Computed properties of Pb3Sc4O9 (R-3)

This crystal was modelled from Ba3Lu4O9 (R3) by replacing Lu by Sc, then replacing Ba by Pb.

We optimised the atoms and lattice with plane-wave HSE06 in our DFT code, keeping the symmetry. For comparison we relaxed it with r2SCAN (our DFT code) and the machine-learned potential MACE-MPA-0.

Computing times, on virtual CPUs of a shared AMD EPYC server
Method | k-points | One run
HSE06 (our DFT code) | 3×3×3 | 84 s on 1 CPU
r2SCAN (our DFT code) | 5×5×5 | 64 s on 1 CPU
r2SCAN+rVV10 (our DFT code) | 5×5×5 | 33 s on 1 CPU
M06-SX (VASP) | 3×3×3 | not given
G0W0@HSE06 (VASP) | 2×2×2 | not given
evGW@r2SCAN (VASP) | 2×2×2 | not given
MACE-MPA-0 | n/a | under 1 s on 1 CPU
One run is the wall time to compute the 16-atom cell from scratch, at fixed geometry with those k-points, plus any analysis of its bands, orbitals and charges, which differs between methods. Semilocal runs correct the energies, forces and stresses of HSE06 (our DFT code) for a coarse k-mesh, and a single run's time leaves them out.

A machine-learned potential finds that this structure, once disturbed, distorts and gains at least 20 meV per atom. Spin-orbit coupling is left out of the properties listed below, though the crystal holds Pb. The HSE06 k-mesh is coarse, which can put its gap about 0.05 eV off.

The crystal is trigonal (R-3). Its primitive cell in extended XYZ format, in Å:
16
Lattice="-5.7159 0 0 2.8579 -4.9501 0 2.8579 1.65 7.8164" pbc="T T T"
O 0 -1.65 2.027
O 1.429 -4.125 2.027
O -1.429 -4.125 2.027
O 2.552 -3.238 7.254
O 1.636 -0.591 7.254
O -1.33 -1.121 7.254
O 1.222 -1.059 4.617
O -1.528 -0.529 4.617
O 3.164 -3.362 4.617
Pb 0 0 0.091
Pb 0 -3.3 3.964
Pb -2.858 -1.65 2.027
Sc 0 -3.3 0.77
Sc 2.858 -1.65 5.68
Sc 0 0 6.191
Sc 0 0 3.284

Property | HSE06 | r2SCAN | MACE-MPA-0
Band gap (eV) | 3.31 | 2.69 | n/a
Formation energy (eV/atom) | −2.599 | −2.763 | −2.671
Volume per atom (Å³) | 13.82 | 13.86 | 14.25
Bulk modulus (GPa) | n/a | n/a | 123
Harmonic-mean electron mass (m_e) | n/a | 0.422 | n/a

In HSE06 the gap is indirect. evGW@r2SCAN tends to overestimate gaps. The self-consistent evGW@r2SCAN in the program VASP gives a band gap of 3.23 eV.

At 0 K, HSE06 finds it unstable, with imaginary vibration at the zone centre (down to 128i cm⁻¹).